Relaxed structures: Cr4SbSe8

One point defect at a time was put into Cr4SbSe8: Se vacancy (3-fold site); H interstitial. The perfect cell has 26 atoms. Its lattice was held, and the atoms relaxed.

Cr4SbSe8 (R-3m), spin-polarized, relaxed in r2SCAN:
{"group": "R-3m", "cell": {"a": 7.279, "c": 19.751}, "sites": [["Cr", "3a", 0, 0, 0], ["Cr", "9e", 0, 0.5, 0], ["Sb", "3b", 0, 0, 0.5], ["Se", "6c", 0, 0, 0.261], ["Se", "18h", 0.0017, 0.5008, 0.2612]]}

A neutral Se vacancy (3-fold site) in Cr4SbSe8 (R-3m), 26-atom cell, spin-polarized, relaxed in r2SCAN:
{"group": "R3m", "cell": {"a": 7.279, "c": 39.503}, "sites": [["Cr", "3a", 0, 0, 0.4996], ["Cr", "3a", 0, 0, 0.9996], ["Cr", "9b", 0.0004, 0.5002, 0.9993], ["Cr", "9b", 0.0284, 0.5142, 0.503], ["Sb", "3a", 0, 0, 0.252], ["Sb", "3a", 0, 0, 0.7474], ["Se", "3a", 0, 0, 0.3688], ["Se", "3a", 0, 0, 0.6301], ["Se", "3a", 0, 0, 0.8737], ["Se", "9b", 0.0014, 0.5007, 0.369], ["Se", "9b", 0.0067, 0.5034, 0.8673], ["Se", "9b", 0.1667, 0.3333, 0.963], ["Se", "9b", 0.1691, 0.3382, 0.4643]]}

A neutral Se vacancy (3-fold site) in Cr4SbSe8 (R-3m), 26-atom cell, spin-polarized, relaxed in PBEsol:
{"group": "R3m", "cell": {"a": 7.146, "c": 39.566}, "sites": [["Cr", "3a", 0, 0, 0.5], ["Cr", "3a", 0, 0, 0.9997], ["Cr", "9b", 0.0339, 0.517, 0.5037], ["Cr", "9b", 0.1669, 0.3338, 0.3321], ["Sb", "3a", 0, 0, 0.2511], ["Sb", "3a", 0, 0, 0.7483], ["Se", "3a", 0, 0, 0.3676], ["Se", "3a", 0, 0, 0.6297], ["Se", "3a", 0, 0, 0.8753], ["Se", "9b", 0.0018, 0.5009, 0.6299], ["Se", "9b", 0.002, 0.501, 0.368], ["Se", "9b", 0.0074, 0.5037, 0.8671], ["Se", "9b", 0.169, 0.338, 0.4648]]}

A neutral H interstitial in Cr4SbSe8 (R-3m), 26-atom cell, spin-polarized, relaxed in r2SCAN:
27
Lattice="-7.279 0 0 3.6395 6.3038 0 3.6395 2.1013 -13.1676" pbc="T T T"
Cr 1.759 5.235 -13.163
Cr 5.389 5.235 -13.163
Cr 3.574 8.379 -13.163
Cr 7.214 8.384 -13.143
Se -0.065 4.182 -11.743
Se 3.574 4.195 -11.736
Se 1.766 7.327 -11.736
Se 5.382 7.327 -11.736
Sb 3.574 6.283 -9.865
Se -3.705 2.08 -8.037
Se -0.065 2.062 -7.982
Se -1.901 5.241 -7.982
Se 1.77 5.241 -7.982
Cr -1.955 1.07 -6.601
Cr 1.824 1.07 -6.601
Cr 3.574 4.101 -6.601
Cr -0.065 4.182 -6.585
Se 3.574 6.283 -5.279
Se -1.898 3.124 -5.148
Se 1.767 3.124 -5.148
Se -0.065 6.297 -5.148
H 3.574 6.283 -3.804
Sb -3.705 2.08 -3.276
Se -5.523 1.031 -1.422
Se -1.887 1.031 -1.422
Se -3.705 4.179 -1.422
Se -0.065 4.182 -1.433

A neutral H interstitial in Cr4SbSe8 (R-3m), 26-atom cell, spin-polarized, relaxed in PBEsol:
27
Lattice="-7.1457 0 0 3.5729 6.1884 0 3.5729 2.0628 -13.1886" pbc="T T T"
Cr 7.081 8.231 -13.166
Se -0.064 4.105 -11.84
Se 3.509 4.115 -11.766
Se 1.73 7.194 -11.766
Se 5.287 7.194 -11.766
Sb 3.509 6.168 -9.877
Se -3.637 2.042 -8.049
Se -0.064 2.024 -7.963
Se -1.866 5.145 -7.963
Se 1.738 5.145 -7.963
Cr -1.93 1.057 -6.606
Cr 1.802 1.057 -6.606
Cr 3.509 4.013 -6.606
Cr -0.064 4.105 -6.592
Se 3.509 6.168 -5.314
Se -1.855 3.071 -5.157
Se 1.727 3.071 -5.157
Se -0.064 6.173 -5.157
H 3.509 6.168 -3.813
Sb -3.637 2.042 -3.27
Se -0.064 4.105 -1.459
Se -5.425 1.01 -1.4
Se -1.849 1.01 -1.4
Se -3.637 4.107 -1.4
Cr -1.82 3.091 -0.004
Cr 1.691 3.091 -0.004
Cr -0.064 6.132 -0.004
